Crystal record: NaCaNbBiO6 (F-43m)

NaCaNbBiO6 was derived from NaBaNbBiO6 (F-43m) by replacing Ba by Ca.

Structure relaxed by r2SCAN in the program VASP. Relaxed separately: PBEsol (Quantum ESPRESSO) and the machine-learned potential MACE-MPA-0.

Computing times, on virtual CPUs of a shared server
Method | k-points | One run
r2SCAN (VASP) | 7×7×7 | not given
PBEsol (Quantum ESPRESSO) | 7×7×7 | 2.1 min on 6 CPUs
LAK (VASP) | 7×7×7 | not given
MACE-MPA-0 | n/a | under 1 s on 1 CPU
One run is the wall time to compute the 10-atom cell from scratch, at fixed geometry with those k-points, plus any analysis of its bands, orbitals and charges, which differs between methods.

A machine-learned potential finds that this structure, once disturbed, distorts and gains at least 166 meV per atom. The density of states is a broadened average over interpolated bands, and can be 20% or more from the value at the Fermi level itself. The k-mesh alone can make changes of about 3% in the density of states, so its trend here is hardly resolved.

Cubic, F-43m (No. 216), with a = 8.267 Å
O 24f (0, 0, 0.262)
Na 4c (1/4, 1/4, 1/4)
Nb 4b (0, 0, 1/2)
Ca 4d (1/4, 1/4, 3/4)
Bi 4a (0, 0, 0)

Method | Formation energy (eV/atom) | Volume per atom (Å³) | Density of states at E_F (states/eV per atom)
r2SCAN | −2.208 | 14.13 | 0.16
PBEsol | −2.027 | 14.08 | 0.17
MACE-MPA-0 | −2.101 | 14.88 | n/a

It has no band gap in r2SCAN, and the states at the Fermi level are mainly O p and Bi s.

At 0 K, MACE-MPA-0 finds it unstable, with imaginary vibration at the zone centre (down to 220i cm⁻¹).